Magnetic moments of TiV2AlC2 (P63/mmc)

The starting structure is that of Ti3AlC2 (P63/mmc), with the Ti on one of its sites replaced by V.

Method
VASP relaxed the atoms and the lattice in PBE, with PBE PAW potentials (C, Al, Ti_pv, V_pv), a 520 eV cutoff, Gaussian smearing of 0.1 eV and 10×10×2 k-points along the computed cell's own vectors. The spins are collinear and spin–orbit coupling is left out, so no moment has an orbital part. An atom's moment is the part within a sphere round it, so the atoms' moments needn't add up to the cell's.

Computing times, on virtual CPUs of a shared server
Method | k-points | Work | Runs | Total CPU time
PBE (VASP) | 10×10×2 | 1 cell of 12 atoms, relaxed | 6 | 3.2 h
A total includes any relaxation, mostly from another method's geometry, and further runs for band edges, spin states, other properties or references, whose cells and meshes can differ.

The PBE formation energy is against the pure elements, each relaxed by the same method, and has no fitted corrections. In a test on known compounds, such values lay typically 0.05 eV per atom from measured enthalpies, and over 0.18 in one case of ten. It doesn't show whether the crystal is stable against other compounds.

Structure
The crystal is hexagonal (P63/mmc). Its 12-atom cell in extended XYZ format, in Å:
12
Lattice="2.967 0 0 -1.4835 2.5695 0 0 0 18.0941" pbc="T T T"
C 0 1.713 7.726
C 1.483 0.856 16.773
C 0 1.713 1.321
C 1.483 0.856 10.368
Al 0 0 13.571
Al 0 0 4.524
Ti 0 0 9.047
Ti 0 0 0
V 1.483 0.856 6.674
V 0 1.713 15.721
V 0 1.713 11.42
V 1.483 0.856 2.373

Spin moments in μB, in the same order of atoms:
PBE: 0.00 0.00 0.00 0.00 0.00 0.00 0.00 0.00 0.00 0.00 0.00 0.00

Results
Net spin moment of the 12-atom cell: PBE gives 0.00 μB
Formation energy: PBE gives −0.625 eV/atom
Volume: PBE gives 11.50 Å³ per atom

In PBE the state given has no atom with a moment of 0.1 μB or more, and no gap or one of under 0.1 eV. Its spins started with sizes of 2.5 μB on V. The crystal was first relaxed from a start with parallel spins, and two other patterns of signs were then tried at that geometry. Both ended with much the same moments as the first. An order that wasn't tried may lie lower. The relaxation kept the symmetry of the atoms and their starting spins. Any distortions of under 0.02 Å were then averaged out.